ScAsS2 (P1)

ScAsS2 was modelled from ScBiS2 (P1) by replacing Bi by As.

The geometry is from PBEsol (our DFT code, 420 eV cutoff). Values from the hybrid HSE06 (VASP) and the machine-learned potential PET-MAD-S 1.6 follow a separate relaxation.

Computing times, on virtual CPUs of a shared AMD EPYC server
Method | k-points | One run
PBEsol (our DFT code) | 7×4×3 | 42 s on 1 CPU
r2SCAN (our DFT code) | 7×4×3 | 45 s on 1 CPU
MGGAC (VASP) | 7×4×3 | not given
r2SCANh (VASP) | 4×2×2 | not given
HSE06 (VASP) | 4×3×2 | not given
PET-MAD-S 1.6 | n/a | under 1 s on 1 CPU
One run is the wall time to compute the 8-atom cell from scratch, at fixed geometry with those k-points, plus any analysis of its bands, orbitals and charges, which differs between methods. Semilocal runs correct the energies, forces and stresses of HSE06 (VASP) for a coarse k-mesh, and a single run's time leaves them out.

The relaxed crystal lies within 0.1 Å of the higher symmetry Cm. In a test of crystals so near a higher symmetry, about one in twenty had stopped over 1 meV per atom short of its minimum. The formation energy's elemental references include the S8 molecule. The HSE06 k-mesh is coarse, which can put its gap about 0.1 eV off.

The crystal is triclinic (P1). Its primitive cell in POSCAR format:
ScAsS2
1.0
3.6801 0.0099 -0.2161
-0.0285 6.4028 -0.1799
-1.3628 -0.7514 7.8512
S Sc As
4 2 2
Direct
0.0546 0.0667 0.3138
0.2362 0.7972 0.6806
0.5499 0.606 0.3039
0.7251 0.3182 0.6581
0.1394 0.4487 0.4849
0.6556 0.9514 0.5177
0.9132 0.9423 0.0263
0.4061 0.6706 0.0126

Sc has 6 S at 2.47 to 2.64 Å.

Band gap (eV): PBEsol gives 1.06, HSE06 gives 2.05
Formation energy (eV/atom): PBEsol gives −1.221, HSE06 gives −1.325, PET-MAD-S 1.6 gives −1.392
Volume per atom (Å³): PBEsol gives 22.83, HSE06 gives 24.13, PET-MAD-S 1.6 gives 24.01
Bulk modulus (GPa): PBEsol gives 38, PET-MAD-S 1.6 gives 31
Harmonic-mean electron mass (m_e): PBEsol gives 0.870

In PBEsol the gap is indirect; the valence edge is mainly As p and S p; the conduction edge is mainly Sc d. LDA in the program GPAW has no result, as it didn't converge within the allowed steps.

At 0 K, PBEsol finds no imaginary vibration at the zone centre.